Pb4CdS5 (I4)

The starting structure is a calculated one from the Alexandria database (agm003659502).

How was it computed?
We optimised the atoms and lattice with plane-wave HSE06 in VASP, keeping the symmetry. For comparison we relaxed it with r2SCAN (VASP) and the machine-learned potential PET-OMAD-S.

Computing times, on virtual CPUs of a shared Intel Xeon server
Method | k-points | One run
HSE06 (VASP) | 3×3×3 | 5.8 min on 16 CPUs
r2SCAN (VASP) | 5×5×5 | 4.5 min on 4 CPUs
rMGGAC (VASP) | 5×5×5 | 3 min on 4 CPUs
LAK (VASP) | 5×5×5 | 3.3 min on 8 CPUs
PET-OMAD-S | n/a | under 1 s on 1 CPU
One run is the wall time to compute the 10-atom cell from scratch, at fixed geometry with those k-points, plus any analysis of its bands, orbitals and charges, which differs between methods. Semilocal runs correct the energies, forces and stresses of HSE06 (VASP) for a coarse k-mesh, and a single run's time leaves them out.

Spin-orbit coupling is left out of the properties listed below, though the crystal holds Pb. The formation energy's elemental references include the S8 molecule. The HSE06 k-mesh is coarse, which can put its gap about 0.05 eV off.

Where are the atoms?
The crystal is tetragonal (I4). Its primitive cell in fractional coordinates:
a, b, c = 7.193, 7.193, 7.193 Å; α, β, γ = 99.87°, 99.87°, 131.08°
S 0.9811 0.9811 0
S 0.5859 0.765 0.3764
S 0.2095 0.5859 0.8209
S 0.3886 0.2095 0.6236
S 0.765 0.3886 0.1791
Cd 0.5286 0.5286 0
Pb 0.106 0.2984 0.4002
Pb 0.7058 0.106 0.8076
Pb 0.8982 0.7058 0.5998
Pb 0.2984 0.8982 0.1924

What does the calculation predict?
Property | HSE06 | r2SCAN | PET-OMAD-S
Band gap (eV) | 1.50 | 1.26 | n/a
Formation energy (eV/atom) | −0.551 | −0.671 | −0.539
Volume per atom (Å³) | 25.54 | 25.54 | 24.57
Bulk modulus (GPa) | n/a | n/a | 52
Harmonic-mean electron mass (m_e) | 0.228 | 0.233 | n/a
Harmonic-mean hole mass (m_e) | 0.36 | 0.36 | n/a

In HSE06 the gap is indirect. PBEsol in the program VASP disagrees on the band gap, giving 0.76 eV. WC in the program Quantum ESPRESSO disagrees on the band gap, giving 0.87 eV.

What is known of its stability?
At 0 K, PBEsol in the program VASP finds no imaginary vibration at the zone centre.